Relaxed structures: WMoSe2Te2

In WMoSe2Te2, every Mo atom was replaced by V, Nb or Re. Each began in the structure of WMoSe2Te2, and the atoms and the lattice relaxed within its symmetry.

WReSe2Te2 (P3m1), unstable to distortion according to a learned potential, relaxed in rev-vdW-DF2 (VASP):
{"group": "P3m1", "cell": {"a": 3.409, "c": 13.549}, "sites": [["Re", "1a", 0, 0, 0.7681], ["Se", "1a", 0, 0, 0.1135], ["Se", "1b", "1/3", "2/3", 0.8837], ["Te", "1a", 0, 0, 0.3736], ["Te", "1b", "1/3", "2/3", 0.6269], ["W", "1b", "1/3", "2/3", 0.2342]]}

WVSe2Te2 (P3m1), held on the lattice of WMoSe2Te2, spin-polarized, relaxed in rev-vdW-DF2 (VASP):
{"group": "P3m1", "cell": {"a": 3.419, "c": 13.595}, "sites": [["Se", "1a", 0, 0, 0.1126], ["Se", "1b", "1/3", "2/3", 0.8803], ["Te", "1a", 0, 0, 0.3712], ["Te", "1b", "1/3", "2/3", 0.6337], ["V", "1a", 0, 0, 0.7699], ["W", "1b", "1/3", "2/3", 0.2324]]}
